Relaxed structures: Hf2Ni

The amount of Cu in Hf2Ni was varied, by putting it in place of one Ni atom in cells of 24 and 12 atoms. In each cell the atoms and the lattice relaxed.

Hf2Ni (I4/mcm), relaxed in LDA (VASP):
{"group": "I4/mcm", "cell": {"a": 6.281, "c": 5.066}, "sites": [["Hf", "8h", 0.1633, 0.3367, 0], ["Ni", "4a", 0, 0, 0.25]]}

Hf2Ni (I4/mcm), relaxed in r2SCAN+rVV10+SOC (our DFT code):
{"group": "I4/mcm", "cell": {"a": 6.35, "c": 5.199}, "sites": [["Hf", "8h", 0.1647, 0.3353, 0.5], ["Ni", "4a", 0, 0, 0.25]]}

Hf2Ni (I4/mcm), relaxed in HSE06 (our DFT code):
{"group": "I4/mcm", "cell": {"a": 6.369, "c": 5.324}, "sites": [["Hf", "8h", 0.1676, 0.3324, 0.5], ["Ni", "4a", 0, 0, 0.25]]}

Cu substituting for Ni in Hf2Ni (I4/mcm), 12.5% Cu, relaxed in r2SCAN (our DFT code):
{"group": "I422", "cell": {"a": 9.038, "c": 10.46}, "sites": [["Cu", "2b", 0, 0, 0.5], ["Hf", "16k", 0.0855, 0.2493, 0.875], ["Hf", "16k", 0.0857, 0.2529, 0.3743], ["Ni", "2a", 0, 0, 0], ["Ni", "4c", 0, 0.5, 0], ["Ni", "4d", 0, 0.5, 0.25], ["Ni", "4e", 0, 0, 0.2497]]}

Cu substituting for Ni in Hf2Ni (I4/mcm), 12.5% Cu, relaxed in PBEsol (our DFT code):
{"group": "I422", "cell": {"a": 9.008, "c": 10.258}, "sites": [["Cu", "2b", 0, 0, 0.5], ["Hf", "16k", 0.0868, 0.2493, 0.875], ["Hf", "16k", 0.0872, 0.2529, 0.3745], ["Ni", "2a", 0, 0, 0], ["Ni", "4c", 0, 0.5, 0], ["Ni", "4d", 0, 0.5, 0.25], ["Ni", "4e", 0, 0, 0.2496]]}

Cu substituting for Ni in Hf2Ni (I4/mcm), 12.5% Cu, relaxed in r2SCAN+rVV10+SOC (our DFT code):
{"group": "I422", "cell": {"a": 9.0, "c": 10.397}, "sites": [["Cu", "2b", 0, 0, 0.5], ["Hf", "16k", 0.0857, 0.2493, 0.8749], ["Hf", "16k", 0.0863, 0.2528, 0.3745], ["Ni", "2a", 0, 0, 0], ["Ni", "4c", 0, 0.5, 0], ["Ni", "4d", 0, 0.5, 0.25], ["Ni", "4e", 0, 0, 0.2499]]}

Cu substituting for Ni in Hf2Ni (I4/mcm), 12.5% Cu, relaxed in HSE06 (our DFT code):
{"group": "I422", "cell": {"a": 9.022, "c": 10.662}, "sites": [["Cu", "2b", 0, 0, 0.5], ["Hf", "16k", 0.0832, 0.2528, 0.3739], ["Hf", "16k", 0.0833, 0.2493, 0.8751], ["Ni", "2a", 0, 0, 0], ["Ni", "4c", 0, 0.5, 0], ["Ni", "4d", 0, 0.5, 0.25], ["Ni", "4e", 0, 0, 0.2486]]}

Cu substituting for Ni in Hf2Ni (I4/mcm), 25% Cu, relaxed in r2SCAN (our DFT code):
{"group": "P422", "cell": {"a": 6.413, "c": 5.216}, "sites": [["Cu", "1a", 0, 0, 0], ["Hf", "8p", 0.1656, 0.3388, 0.2512], ["Ni", "1b", 0, 0, 0.5], ["Ni", "1c", 0.5, 0.5, 0], ["Ni", "1d", 0.5, 0.5, 0.5]]}

Cu substituting for Ni in Hf2Ni (I4/mcm), 25% Cu, relaxed in PBEsol (our DFT code):
{"group": "P422", "cell": {"a": 6.388, "c": 5.121}, "sites": [["Cu", "1a", 0, 0, 0], ["Hf", "8p", 0.1645, 0.3399, 0.251], ["Ni", "1b", 0, 0, 0.5], ["Ni", "1c", 0.5, 0.5, 0], ["Ni", "1d", 0.5, 0.5, 0.5]]}

Cu substituting for Ni in Hf2Ni (I4/mcm), 25% Cu, relaxed in LDA (VASP):
{"group": "P422", "cell": {"a": 6.324, "c": 5.041}, "sites": [["Cu", "1a", 0, 0, 0], ["Hf", "8p", 0.1641, 0.3404, 0.251], ["Ni", "1b", 0, 0, 0.5], ["Ni", "1c", 0.5, 0.5, 0], ["Ni", "1d", 0.5, 0.5, 0.5]]}

Cu substituting for Ni in Hf2Ni (I4/mcm), 25% Cu, relaxed in r2SCAN+rVV10+SOC (our DFT code):
{"group": "P422", "cell": {"a": 6.384, "c": 5.188}, "sites": [["Cu", "1a", 0, 0, 0], ["Hf", "8p", 0.1652, 0.339, 0.2512], ["Ni", "1b", 0, 0, 0.5], ["Ni", "1c", 0.5, 0.5, 0], ["Ni", "1d", 0.5, 0.5, 0.5]]}

Cu substituting for Ni in Hf2Ni (I4/mcm), 25% Cu, relaxed in HSE06 (our DFT code):
{"group": "P422", "cell": {"a": 6.405, "c": 5.314}, "sites": [["Cu", "1a", 0, 0, 0], ["Hf", "8p", 0.1677, 0.3373, 0.2518], ["Ni", "1b", 0, 0, 0.5], ["Ni", "1c", 0.5, 0.5, 0], ["Ni", "1d", 0.5, 0.5, 0.5]]}
